Relaxed structures: SiP

One point defect at a time was put into a sheet of SiP: P vacancy (site 1 of 3); P vacancy (site 3 of 3). The perfect cell has 36 atoms. Its lattice was held, and the atoms relaxed.

A sheet of SiP, relaxed in PBEsol (GPAW):
36
Lattice="1.7711 -10.3666 0 9.1407 6.8962 0 0 0 17.7738" pbc="T T F"
P 8.307 -2.137 6.511
P 7.717 1.318 6.511
P 7.127 4.774 6.511
P 1.987 -6.773 7.236
P 5.477 -4.399 7.181
P 1.396 -3.318 7.236
P 4.886 -0.943 7.181
P 0.806 0.138 7.236
P 4.296 2.512 7.181
Si 7.671 -4.024 7.599
Si 7.08 -0.569 7.599
Si 6.49 2.887 7.599
Si 10.122 -1.827 7.829
Si 9.531 1.628 7.829
Si 8.941 5.084 7.829
Si 5.417 -6.187 8.593
Si 4.827 -2.732 8.593
Si 4.236 0.724 8.593
Si 3.181 -6.569 9.181
Si 2.591 -3.114 9.181
Si 2 0.342 9.181
Si 7.617 -4.033 9.945
Si 7.027 -0.578 9.945
Si 6.436 2.878 9.945
Si 10.068 -1.836 10.175
Si 9.478 1.619 10.175
Si 8.888 5.075 10.175
P 6.611 -5.983 10.538
P 6.021 -2.528 10.538
P 5.431 0.928 10.538
P 3.121 -8.358 10.592
P 2.531 -4.902 10.592
P 1.941 -1.447 10.592
P 9.432 -3.723 11.263
P 8.841 -0.268 11.263
P 8.251 3.188 11.263

A neutral P vacancy (site 1 of 3) in a sheet of SiP, 36-atom cell, relaxed in PBEsol (GPAW):
35
Lattice="1.7711 -10.3666 0 9.1407 6.8962 0 0 0 17.7738" pbc="T T F"
P 7.743 1.321 6.497
P 8.433 -2.144 6.562
P 7.237 4.817 6.558
P 4.921 -0.977 7.126
P 4.316 2.554 7.126
P 2.02 -6.768 7.236
P 5.531 -4.39 7.171
P 1.428 -3.313 7.234
Si 7.725 -4.016 7.623
Si 7.121 -0.57 7.594
Si 6.526 2.898 7.593
Si 9.539 1.629 7.833
Si 10.241 -1.819 7.938
Si 9.05 5.109 7.932
Si 4.09 0.699 8.443
Si 5.43 -6.177 8.577
Si 4.842 -2.737 8.577
Si 1.684 0.293 8.902
Si 3.196 -6.561 9.186
Si 2.606 -3.114 9.183
Si 6.964 -0.564 9.935
Si 6.382 2.843 9.935
Si 7.634 -4.031 9.964
Si 9.466 1.618 10.184
Si 10.054 -1.811 10.265
Si 8.88 5.046 10.26
P 5.284 0.902 10.445
P 3.153 -8.416 10.518
P 6.607 -5.979 10.534
P 6.018 -2.534 10.533
P 1.946 -1.377 10.511
P 2.523 -4.901 10.608
P 9.43 -3.724 11.317
P 8.767 -0.235 11.29
P 8.191 3.134 11.289

A neutral P vacancy (site 3 of 3) in a sheet of SiP, 36-atom cell, relaxed in PBEsol (GPAW):
35
Lattice="1.7711 -10.3666 0 9.1407 6.8962 0 0 0 17.7738" pbc="T T F"
P 8.232 -2.15 6.497
P 7.674 1.327 6.52
P 7.089 4.752 6.52
P 2.005 -6.707 7.15
P 0.846 0.081 7.15
P 1.407 -3.316 7.201
P 5.428 -4.441 7.27
P 4.826 -0.92 7.27
P 4.249 2.504 7.279
Si 7.642 -4.047 7.618
Si 10.164 -1.82 7.647
Si 7.046 -0.556 7.618
Si 6.454 2.881 7.641
Si 9.517 1.641 7.802
Si 8.932 5.067 7.802
Si 4.834 -2.731 8.645
Si 5.348 -6.233 8.717
Si 4.156 0.744 8.717
Si 3.023 -6.659 9.214
Si 2.585 -3.115 9.16
Si 1.822 0.373 9.214
Si 7.674 -3.992 9.958
Si 10.428 -1.775 9.953
Si 7.094 -0.598 9.958
Si 6.412 2.874 9.987
Si 9.462 1.637 10.152
Si 8.878 5.053 10.152
P 6.644 -5.945 10.605
P 2.505 -4.911 10.577
P 6.059 -2.521 10.577
P 1.914 -1.447 10.577
P 5.474 0.903 10.605
P 9.58 -3.603 11.155
P 9.021 -0.332 11.155
P 8.239 3.186 11.276
